Rb5Fe3O6 (I-42d)

The starting structure is Materials Project mp-1193332.

VASP relaxed the atoms and the lattice in PBE+U, with PBE PAW potentials (O, Fe_pv, Rb_sv), a 520 eV cutoff, Gaussian smearing of 0.05 eV, U = 5.3 eV on Fe d and 4×4×4 k-points along the computed cell's own vectors. r2SCAN was run once at that geometry, with no U, from the same starting spins. The spins are collinear and spin–orbit coupling is left out, so no moment has an orbital part. An atom's moment is the part within a sphere round it, so the atoms' moments needn't add up to the cell's. In a test, such moments on V to Ni lay typically 0.2 to 0.4 μB from measured ordered moments. In a test, a search of spin orders like the one below ended with antiparallel spins for three in four known antiferromagnets, and with parallel ones for seven in eight ferromagnets.

Computing times, on virtual CPUs of a shared server
Method | k-points | Work | Runs | Total CPU time
PBE+U (VASP) | 4×4×4 | 1 cell of 28 atoms, relaxed | 6 | 10 h
r2SCAN (VASP) | 4×4×4 | 1 cell of 28 atoms, fixed geometry | 1 | 2.5 h
A total includes any relaxation, mostly from another method's geometry, and further runs for band edges, spin states, other properties or references, whose cells and meshes can differ.

The PBE+U formation energy is against the pure elements, each relaxed by the same method but with no U on Fe. It includes the fitted corrections of Wang et al. (2021) that the Materials Project uses: −0.687 eV for each O and −2.256 eV for each Fe. In a test on known compounds, such values lay typically 0.05 eV per atom from measured enthalpies, and over 0.18 in one case of ten. It doesn't show whether the crystal is stable against other compounds.

Net spin moment of the 28-atom cell: PBE+U gives 6.00 μB, r2SCAN gives 6.00 μB
Formation energy: PBE+U gives −1.566 eV/atom
Volume: PBE+U gives 20.82 Å³ per atom

In PBE+U the state given has antiparallel spins that don't cancel, and a gap at the computed k-points. Its spins started with sizes of 5 μB on Fe. The crystal was first relaxed from a start with parallel spins, and two other patterns of signs were then tried at that geometry. The lower lay 127 meV per atom of Fe below the first state, so it was relaxed in its turn and is the one given. The first had parallel spins, with a net moment of 26.00 μB for this cell. An order that wasn't tried may lie lower. The relaxation kept the symmetry of the atoms and their starting spins. Any distortions of under 0.02 Å were then averaged out.

The crystal is tetragonal, I-42d (No. 122), with a = 8.795 Å, c = 15.073 Å. These and the sites are of the conventional cell, and the computed one has 28 atoms.

Element | Site | Position | Spin moment in PBE+U (μB) | Spin moment in r2SCAN (μB)
O | 16e | 0.0781, 0.1570, 0.4256 | −0.07 | −0.05
O | 8d | 0.0280, 3/4, 0.1250 | 0.08 | 0.17
Fe | 8d | 1/4, 0.2590, 0.3750 | 3.62 | 3.42
Fe | 4b | 0, 0, 1/2 | −4.12 | −3.84
Rb | 4a | 0, 0, 0 | 0.00 | −0.01
Rb | 8c | 0, 0, 0.2440 | 0.00 | −0.01
Rb | 8d | 0.2843, 1/4, 0.1250 | 0.00 | 0.00